Relaxed structures: AgCoF4

In AgCoF4, one Co atom in 4 was replaced by Zn, Sn or Ir. All runs used one cell of 24 atoms, in which the atoms and the lattice relaxed.

AgCoF4 (Cmmm), spin-polarized, not the ground state, relaxed in r2SCAN:
{"group": "Cmmm", "cell": {"a": 7.282, "b": 7.298, "c": 3.101}, "sites": [["Ag", "2a", 0, 0, 0], ["Co", "2c", 0, 0.5, 0.5], ["F", "4h", 0.249, 0, 0.5], ["F", "4i", 0, 0.3262, 0]]}

Zn substituting for Co in AgCoF4 (Cmmm), 1 in 4, spin-polarized, not the ground state, relaxed in r2SCAN:
{"group": "Immm", "cell": {"a": 7.138, "b": 7.332, "c": 12.51}, "sites": [["Ag", "4i", 0, 0, 0.1238], ["Ag", "4i", 0, 0, 0.3705], ["Co", "2b", 0, 0.5, 0.5], ["Co", "4j", 0, 0.5, 0.2487], ["F", "4e", 0.2451, 0, 0], ["F", "4f", 0.2182, 0, 0.5], ["F", "8l", 0, 0.3246, 0.1295], ["F", "8l", 0, 0.3311, 0.3732], ["F", "8m", 0.2421, 0, 0.2528], ["Zn", "2d", 0, 0.5, 0]]}

Sn substituting for Co in AgCoF4 (Cmmm), 1 in 4, spin-polarized, not the ground state, relaxed in r2SCAN:
{"group": "Immm", "cell": {"a": 7.355, "b": 7.49, "c": 12.645}, "sites": [["Ag", "4i", 0, 0, 0.1265], ["Ag", "4i", 0, 0, 0.3658], ["Co", "2b", 0, 0.5, 0.5], ["Co", "4j", 0, 0.5, 0.2614], ["F", "4e", 0.2455, 0, 0], ["F", "4f", 0.2353, 0, 0.5], ["F", "8l", 0, 0.3267, 0.1205], ["F", "8l", 0, 0.3268, 0.378], ["F", "8m", 0.2483, 0.5, 0.2492], ["Sn", "2d", 0, 0.5, 0]]}

Ir substituting for Co in AgCoF4 (Cmmm), 1 in 4, spin-polarized, not the ground state, relaxed in r2SCAN:
{"group": "Immm", "cell": {"a": 7.246, "b": 7.39, "c": 12.683}, "sites": [["Ag", "4i", 0, 0, 0.124], ["Ag", "4i", 0, 0, 0.3689], ["Co", "2b", 0, 0.5, 0.5], ["Co", "4j", 0, 0.5, 0.2572], ["F", "4e", 0.2442, 0, 0], ["F", "4f", 0.2315, 0, 0.5], ["F", "8l", 0, 0.3279, 0.3779], ["F", "8l", 0, 0.3327, 0.1226], ["F", "8m", 0.245, 0, 0.2478], ["Ir", "2d", 0, 0.5, 0]]}
